Relaxed structures: GaAl7N4P4

In GaAl7N4P4, every P atom was replaced by As or Sb. Each began in the structure of GaAl7N4P4, and the atoms and the lattice relaxed within its symmetry.

GaAl7N4P4 (R3m), relaxed in PBEsol:
{"group": "R3m", "cell": {"a": 3.454, "c": 69.729}, "sites": [["Al", "3a", 0, 0, 0.1279], ["Al", "3a", 0, 0, 0.26], ["Al", "3a", 0, 0, 0.3642], ["Al", "3a", 0, 0, 0.628], ["Al", "3a", 0, 0, 0.746], ["Al", "3a", 0, 0, 0.8782], ["Al", "3a", 0, 0, 0.9961], ["Ga", "3a", 0, 0, 0.4966], ["N", "3a", 0, 0, 0.337], ["N", "3a", 0, 0, 0.4684], ["N", "3a", 0, 0, 0.6008], ["N", "3a", 0, 0, 0.969], ["P", "3a", 0, 0, 0.0943], ["P", "3a", 0, 0, 0.2263], ["P", "3a", 0, 0, 0.7126], ["P", "3a", 0, 0, 0.8446]]}

GaAl7N4P4 (R3m), relaxed in HSE06:
{"group": "R3m", "cell": {"a": 3.46, "c": 69.561}, "sites": [["Al", "3a", 0, 0, 0.1278], ["Al", "3a", 0, 0, 0.2599], ["Al", "3a", 0, 0, 0.3644], ["Al", "3a", 0, 0, 0.628], ["Al", "3a", 0, 0, 0.7461], ["Al", "3a", 0, 0, 0.8782], ["Al", "3a", 0, 0, 0.9962], ["Ga", "3a", 0, 0, 0.4966], ["N", "3a", 0, 0, 0.3371], ["N", "3a", 0, 0, 0.4684], ["N", "3a", 0, 0, 0.6009], ["N", "3a", 0, 0, 0.9691], ["P", "3a", 0, 0, 0.0941], ["P", "3a", 0, 0, 0.2262], ["P", "3a", 0, 0, 0.7125], ["P", "3a", 0, 0, 0.8446]]}

GaAl7N4As4 (R3m), relaxed in PBEsol:
{"group": "R3m", "cell": {"a": 3.503, "c": 71.838}, "sites": [["Al", "3a", 0, 0, 0.1285], ["Al", "3a", 0, 0, 0.262], ["Al", "3a", 0, 0, 0.362], ["Al", "3a", 0, 0, 0.6285], ["Al", "3a", 0, 0, 0.7452], ["Al", "3a", 0, 0, 0.8787], ["Al", "3a", 0, 0, 0.9953], ["As", "3a", 0, 0, 0.0945], ["As", "3a", 0, 0, 0.2279], ["As", "3a", 0, 0, 0.7117], ["As", "3a", 0, 0, 0.8449], ["Ga", "3a", 0, 0, 0.4956], ["N", "3a", 0, 0, 0.3358], ["N", "3a", 0, 0, 0.4683], ["N", "3a", 0, 0, 0.6021], ["N", "3a", 0, 0, 0.969]]}

GaAl7N4As4 (R3m), relaxed in HSE06:
{"group": "R3m", "cell": {"a": 3.532, "c": 71.241}, "sites": [["Al", "3a", 0, 0, 0.1282], ["Al", "3a", 0, 0, 0.2615], ["Al", "3a", 0, 0, 0.3626], ["Al", "3a", 0, 0, 0.6284], ["Al", "3a", 0, 0, 0.7454], ["Al", "3a", 0, 0, 0.8788], ["Al", "3a", 0, 0, 0.9955], ["As", "3a", 0, 0, 0.0941], ["As", "3a", 0, 0, 0.2274], ["As", "3a", 0, 0, 0.7116], ["As", "3a", 0, 0, 0.8448], ["Ga", "3a", 0, 0, 0.4959], ["N", "3a", 0, 0, 0.3362], ["N", "3a", 0, 0, 0.4684], ["N", "3a", 0, 0, 0.602], ["N", "3a", 0, 0, 0.9692]]}

GaAl7N4Sb4 (R3m), unstable to distortion according to a learned potential, relaxed in PBEsol:
{"group": "R3m", "cell": {"a": 3.103, "c": 97.477}, "sites": [["Al", "3a", 0, 0, 0.1287], ["Al", "3a", 0, 0, 0.2702], ["Al", "3a", 0, 0, 0.3479], ["Al", "3a", 0, 0, 0.6296], ["Al", "3a", 0, 0, 0.7389], ["Al", "3a", 0, 0, 0.8802], ["Al", "3a", 0, 0, 0.9888], ["Ga", "3a", 0, 0, 0.4889], ["N", "3a", 0, 0, 0.3282], ["N", "3a", 0, 0, 0.4671], ["N", "3a", 0, 0, 0.61], ["N", "3a", 0, 0, 0.9692], ["Sb", "3a", 0, 0, 0.0997], ["Sb", "3a", 0, 0, 0.242], ["Sb", "3a", 0, 0, 0.7094], ["Sb", "3a", 0, 0, 0.8513]]}

GaAl7N4Sb4 (R3m), unstable to distortion according to a learned potential, relaxed in HSE06:
{"group": "R3m", "cell": {"a": 3.081, "c": 102.237}, "sites": [["Al", "3a", 0, 0, 0.1285], ["Al", "3a", 0, 0, 0.2717], ["Al", "3a", 0, 0, 0.3457], ["Al", "3a", 0, 0, 0.6298], ["Al", "3a", 0, 0, 0.7377], ["Al", "3a", 0, 0, 0.8795], ["Al", "3a", 0, 0, 0.9878], ["Ga", "3a", 0, 0, 0.4874], ["N", "3a", 0, 0, 0.3269], ["N", "3a", 0, 0, 0.467], ["N", "3a", 0, 0, 0.6111], ["N", "3a", 0, 0, 0.9691], ["Sb", "3a", 0, 0, 0.1011], ["Sb", "3a", 0, 0, 0.2449], ["Sb", "3a", 0, 0, 0.7098], ["Sb", "3a", 0, 0, 0.8521]]}

GaAl7N4As4 (R3m), held on the lattice of GaAl7N4P4, relaxed in r2SCAN:
{"group": "R3m", "cell": {"a": 3.466, "c": 69.55}, "sites": [["Al", "3a", 0, 0, 0.1283], ["Al", "3a", 0, 0, 0.2617], ["Al", "3a", 0, 0, 0.3625], ["Al", "3a", 0, 0, 0.6285], ["Al", "3a", 0, 0, 0.7454], ["Al", "3a", 0, 0, 0.8788], ["Al", "3a", 0, 0, 0.9956], ["As", "3a", 0, 0, 0.0944], ["As", "3a", 0, 0, 0.2276], ["As", "3a", 0, 0, 0.7118], ["As", "3a", 0, 0, 0.8449], ["Ga", "3a", 0, 0, 0.4958], ["N", "3a", 0, 0, 0.3359], ["N", "3a", 0, 0, 0.4681], ["N", "3a", 0, 0, 0.6017], ["N", "3a", 0, 0, 0.9689]]}

GaAl7N4As4 (R3m), held on the lattice of GaAl7N4P4, relaxed in PBEsol:
{"group": "R3m", "cell": {"a": 3.454, "c": 69.727}, "sites": [["Al", "3a", 0, 0, 0.1286], ["Al", "3a", 0, 0, 0.2623], ["Al", "3a", 0, 0, 0.3619], ["Al", "3a", 0, 0, 0.6287], ["Al", "3a", 0, 0, 0.7451], ["Al", "3a", 0, 0, 0.8788], ["Al", "3a", 0, 0, 0.9954], ["As", "3a", 0, 0, 0.0947], ["As", "3a", 0, 0, 0.2282], ["As", "3a", 0, 0, 0.7116], ["As", "3a", 0, 0, 0.8451], ["Ga", "3a", 0, 0, 0.4956], ["N", "3a", 0, 0, 0.3353], ["N", "3a", 0, 0, 0.468], ["N", "3a", 0, 0, 0.6019], ["N", "3a", 0, 0, 0.9687]]}

GaAl7N4As4 (R3m), held on the lattice of GaAl7N4P4, relaxed in HSE06:
{"group": "R3m", "cell": {"a": 3.46, "c": 69.559}, "sites": [["Al", "3a", 0, 0, 0.1283], ["Al", "3a", 0, 0, 0.2617], ["Al", "3a", 0, 0, 0.3625], ["Al", "3a", 0, 0, 0.6286], ["Al", "3a", 0, 0, 0.7453], ["Al", "3a", 0, 0, 0.8788], ["Al", "3a", 0, 0, 0.9956], ["As", "3a", 0, 0, 0.0944], ["As", "3a", 0, 0, 0.2278], ["As", "3a", 0, 0, 0.7116], ["As", "3a", 0, 0, 0.845], ["Ga", "3a", 0, 0, 0.4958], ["N", "3a", 0, 0, 0.3358], ["N", "3a", 0, 0, 0.4681], ["N", "3a", 0, 0, 0.6019], ["N", "3a", 0, 0, 0.969]]}
